Relaxed structures: MgAg2Cd

In MgAg2Cd, every Cd atom was replaced by Al, In or Au. Each began in the structure of MgAg2Cd, and the atoms and the lattice relaxed within its symmetry.

MgAg2Al (Fm-3m), relaxed in r2SCAN (VASP):
{"group": "Fm-3m", "cell": {"a": 6.453}, "sites": [["Ag", "8c", 0.25, 0.25, 0.25], ["Al", "4b", 0, 0, 0.5], ["Mg", "4a", 0, 0, 0]]}

MgAg2Au (Fm-3m), unstable to distortion according to a learned potential, relaxed in PBEsol (Quantum ESPRESSO):
{"group": "Fm-3m", "cell": {"a": 6.48}, "sites": [["Ag", "8c", 0.25, 0.25, 0.25], ["Au", "4b", 0, 0, 0.5], ["Mg", "4a", 0, 0, 0]]}

MgAg2Au (Fm-3m), unstable to distortion according to a learned potential, relaxed in PBE (VASP):
{"group": "Fm-3m", "cell": {"a": 6.599}, "sites": [["Ag", "8c", 0.25, 0.25, 0.25], ["Au", "4b", 0, 0, 0.5], ["Mg", "4a", 0, 0, 0]]}

MgAg2In (Fm-3m), held on the lattice of MgAg2Cd, relaxed in r2SCAN (VASP):
{"group": "Fm-3m", "cell": {"a": 6.64}, "sites": [["Ag", "8c", 0.25, 0.25, 0.25], ["In", "4b", 0, 0, 0.5], ["Mg", "4a", 0, 0, 0]]}

MgAg2In (Fm-3m), held on the lattice of MgAg2Cd, relaxed in PBEsol (Quantum ESPRESSO):
{"group": "Fm-3m", "cell": {"a": 6.58}, "sites": [["Ag", "8c", 0.25, 0.25, 0.25], ["In", "4b", 0, 0, 0.5], ["Mg", "4a", 0, 0, 0]]}
